V2Mo3Cr4 (P-3m1)

The starting structure is a calculated one from the Alexandria database (agm005640066).

Structure relaxed by r2SCAN in our DFT code. Also run on that structure: the hybrid HSE06 (our DFT code). Relaxed separately: PBEsol (our DFT code) and the machine-learned potential PET-OMat-S.

Computing times, on virtual CPUs of a shared Intel Xeon server
Method | k-points | One run
r2SCAN (our DFT code) | 10×10×5 | 52 s on 2 CPUs
r2SCAN (VASP) | 10×10×5 | not given
PBEsol (our DFT code) | 10×10×5 | 78 s on 1 CPU
r2SCAN+rVV10 (our DFT code) | 10×10×5 | 68 s on 1 CPU
SCAN+rVV10 (VASP) | 10×10×5 | not given
HSE06 (our DFT code) | 10×10×5 | 2.4 min on 8 CPUs
HSEsol (our DFT code) | 10×10×5 | 1.9 min on 8 CPUs
PET-OMat-S | n/a | under 1 s on 1 CPU
One run is the wall time to compute the 9-atom cell from scratch, at fixed geometry with those k-points, plus any analysis of its bands, orbitals and charges, which differs between methods.

The properties listed below are for a state with no moment on Cr. HSE06 tends to make a metal's bands too wide and its moments too large, so a GGA is often nearer to measurement. The density of states is a broadened average over interpolated bands, and can be 20% or more from the value at the Fermi level itself.

The crystal is trigonal (P-3m1). Its primitive cell in extended XYZ format, in Å:
9
Lattice="4.2093 0 0 -2.1047 3.6454 0 0 0 7.7399" pbc="T T T"
V 0 2.43 1.667
V 2.105 1.215 6.073
Cr 0 0 2.57
Cr 0 0 5.17
Cr 0 2.43 6.889
Cr 2.105 1.215 0.851
Mo 0 0 0
Mo 0 2.43 4.36
Mo 2.105 1.215 3.38

At 0 K, PBEsol finds no imaginary vibration at the zone centre. In r2SCAN it is unstable against its elements.

Property | r2SCAN | HSE06 | PBEsol | PET-OMat-S
Formation energy (eV/atom) | 0.077 | n/a | −0.034 | −0.033
Volume per atom (Å³) | 13.20 | n/a | 12.95 | 13.38
Bulk modulus (GPa) | n/a | n/a | 261 | 229
Density of states at E_F (states/eV per atom) | 0.51 | 0.39 | 0.53 | n/a
Shear modulus (GPa) | n/a | n/a | 108 | 93
Debye temperature from elasticity (K) | n/a | n/a | 506 | 471
Highest phonon at Γ (cm⁻¹) | n/a | n/a | 292 | 281

It has no band gap in r2SCAN. It has none in HSE06 or HSEsol either.